Mg4Ag2InGaS8 (Amm2)

Mg4Ag2InGaS8 was built from Mg2AgInS4 (I-42m) by replacing 50% of the In by Ga in an ordered pattern.

VASP relaxed the cell in HSE06, with PBE PAW potentials (Mg, S, Ga_d, Ag, In_d), a 450 eV cutoff, Gaussian smearing of 0.02 eV, 25% exact exchange screened at 0.2 1/Å, and energies, forces and stresses corrected to twice the k-points along each axis by r2SCAN's change. That geometry also served for G0W0@r2SCAN (VASP).

Computing times, on virtual CPUs of a shared Intel Xeon server
Method | k-points | One run
HSE06 (VASP) | 2×2×2 | 4.3 min on 12 CPUs
r2SCAN (VASP) | 4×4×3 | 5.3 min on 2 CPUs
mBJ (VASP) | 4×4×3 | 6.6 min on 1 CPU
mTASK (VASP) | 4×4×3 | 30 min on 1 CPU
MN12-SX (VASP) | 2×2×2 | 2.3 min on 12 CPUs
G0W0@r2SCAN (VASP) | 2×2×2 | 42 min on 16 CPUs
evGW0@r2SCAN (VASP) | 2×2×1 | 16 min on 16 CPUs
One run is the wall time to compute the 16-atom cell from scratch, at fixed geometry with those k-points, plus any analysis of its bands, orbitals and charges, which differs between methods. Semilocal runs correct the energies, forces and stresses of HSE06 (VASP) for a coarse k-mesh, and a single run's time leaves them out.

The G0W0@r2SCAN gap is rough, as its basis and k-mesh aren't fully converged. The formation energy's elemental references include the S8 molecule. Optical values are for the mean permittivity over polarisations, from direct transitions, broadened by 0.1 eV or more, and lack excitons, local fields and phonons. They have a k-mesh of their own, which can leave them a few per cent off. For G0W0@r2SCAN they come from the transitions of r2SCAN, all moved by the difference between the direct gaps, which can jump by a few tenths of an eV where that gap changes its k-point or its bands. For HSE06 they come from its own bands, often on a coarser mesh. The onset of absorption is not the band gap. In tests on known crystals, it was typically 23% too low in PBEsol and 8% too low in r2SCAN, but 9% too high with the hybrid HSE06. The HSE06 k-mesh is coarse, which can put its gap about 0.1 eV off.

Orthorhombic, Amm2 (No. 38), with a = 8.166 Å, b = 8.159 Å, c = 10.996 Å
Mg 8f (0.245, 0.249, 0.2502)
S 4d (0, 0.227, 0.3788), 4e (1/2, 0.258, 0.3667), 4c (0.256, 0, 0.1290), 4c (0.227, 0, 0.6253)
Ag 2a (0, 0, 0.9946), 2b (1/2, 0, 0.5041)
Ga 2a (0, 0, 0.5017)
In 2b (1/2, 0, 0.9991)

Property | Method and value
Band gap (eV) | HSE06 gives 3.10, G0W0@r2SCAN gives 3.39
Formation energy (eV/atom) | HSE06 gives −1.068
Volume per atom (Å³) | HSE06 gives 22.90
Onset of strong absorption (10 per μm), in eV | HSE06 gives 4.21, G0W0@r2SCAN gives 4.33

In HSE06 the gap is direct in this ordered cell; the valence edge is mainly S p and Ag d. The self-consistent evGW0@r2SCAN in the program VASP gives a band gap of 3.47 eV. VdW-DF3-opt1 in the program Quantum ESPRESSO disagrees on the band gap, giving 1.83 eV. PBEsol in the program VASP disagrees on the band gap, giving 1.84 eV.

At 0 K, PBEsol in the program VASP finds no imaginary vibration at the zone centre. Its HSE06 energy of mixing from Mg2AgInS4 and Mg2AgGaS4 in the I-42m structure is +4 meV/atom.